Relaxed structures: InGa3N2As2

One point defect at a time was put into InGa3N2As2: Ga vacancy (site 1 of 2); Ga vacancy (site 2 of 2). The perfect cell has 32 atoms. Its lattice was held, and the atoms relaxed.

A neutral Ga vacancy (site 1 of 2) in InGa3N2As2 (Cmm2), 32-atom cell, relaxed in r2SCAN (doubtful: the result may have an error that comes from the set-up or the analysis):
{"group": "Fmm2", "cell": {"a": 14.516, "b": 14.885, "c": 10.408}, "sites": [["As", "8d", 0.0873, 0, 0.8794], ["As", "8d", 0.1287, 0, 0.3854], ["As", "16e", 0.1358, 0.246, 0.8836], ["Ga", "4a", 0, 0, 0.2297], ["Ga", "8b", 0.25, 0.25, 0.211], ["Ga", "16e", 0.1187, 0.1282, 0.5244], ["Ga", "16e", 0.1225, 0.1203, 0.0291], ["In", "8c", 0, 0.2463, 0.2274], ["In", "8d", 0.2345, 0, 0.7247], ["N", "8c", 0, 0.1149, 0.1298], ["N", "8c", 0, 0.1421, 0.6044], ["N", "16e", 0.2496, 0.1303, 0.6197]]}

A neutral Ga vacancy (site 1 of 2) in InGa3N2As2 (Cmm2), 32-atom cell, relaxed in PBEsol (doubtful: the result may have an error that comes from the set-up or the analysis):
{"group": "Fmm2", "cell": {"a": 14.374, "b": 14.867, "c": 10.463}, "sites": [["As", "8d", 0.0876, 0, 0.8786], ["As", "8d", 0.1286, 0, 0.3858], ["As", "16e", 0.1374, 0.2462, 0.8843], ["Ga", "4a", 0, 0, 0.2287], ["Ga", "8b", 0.25, 0.25, 0.208], ["Ga", "16e", 0.1192, 0.128, 0.5254], ["Ga", "16e", 0.1226, 0.1197, 0.0287], ["In", "8c", 0, 0.2456, 0.2281], ["In", "8d", 0.2346, 0, 0.7247], ["N", "8c", 0, 0.1149, 0.1296], ["N", "8c", 0, 0.1423, 0.6063], ["N", "16e", 0.2494, 0.1298, 0.6192]]}

A neutral Ga vacancy (site 2 of 2) in InGa3N2As2 (Cmm2), 32-atom cell, relaxed in r2SCAN (doubtful: the result may have an error that comes from the set-up or the analysis):
{"group": "C2", "cell": {"a": 14.516, "b": 10.408, "c": 10.396, "beta": 134.28}, "sites": [["As", "4c", 0.1086, 0.8676, 0.7561], ["As", "4c", 0.1161, 0.7615, 0.1158], ["As", "4c", 0.1397, 0.3913, 0.745], ["As", "4c", 0.1442, 0.3789, 0.2765], ["Ga", "2a", 0, 0.247, 0], ["Ga", "2b", 0, 0.233, 0.5], ["Ga", "2b", 0, 0.7301, 0.5], ["Ga", "4c", 0.2186, 0.0184, 0.7234], ["Ga", "4c", 0.2268, 0.2319, 0.9835], ["Ga", "4c", 0.2288, 0.052, 0.2547], ["Ga", "4c", 0.2408, 0.7211, 0.4654], ["In", "4c", 0.0086, 0.5437, 0.7668], ["In", "4c", 0.0334, 0.0216, 0.2413], ["N", "4c", 0.121, 0.13, 0.5057], ["N", "4c", 0.1223, 0.1438, 0.0111], ["N", "4c", 0.1309, 0.6434, 0.5051], ["N", "4c", 0.1741, 0.6275, 0.0532]]}

A neutral Ga vacancy (site 2 of 2) in InGa3N2As2 (Cmm2), 32-atom cell, relaxed in PBEsol (doubtful: the result may have an error that comes from the set-up or the analysis):
{"group": "C2", "cell": {"a": 14.374, "b": 10.463, "c": 10.34, "beta": 134.03}, "sites": [["As", "4c", 0.1093, 0.8673, 0.7575], ["As", "4c", 0.1186, 0.7667, 0.1162], ["As", "4c", 0.1406, 0.3898, 0.744], ["As", "4c", 0.1439, 0.3779, 0.277], ["Ga", "2a", 0, 0.2463, 0], ["Ga", "2b", 0, 0.2304, 0.5], ["Ga", "2b", 0, 0.7309, 0.5], ["Ga", "4c", 0.2194, 0.0188, 0.7241], ["Ga", "4c", 0.2262, 0.2305, 0.9832], ["Ga", "4c", 0.2297, 0.0528, 0.2568], ["Ga", "4c", 0.2389, 0.7228, 0.4614], ["In", "4c", 0.0097, 0.5442, 0.7685], ["In", "4c", 0.0341, 0.0204, 0.2417], ["N", "4c", 0.1211, 0.1286, 0.505], ["N", "4c", 0.122, 0.142, 0.0112], ["N", "4c", 0.1299, 0.6441, 0.5037], ["N", "4c", 0.1735, 0.6279, 0.053]]}
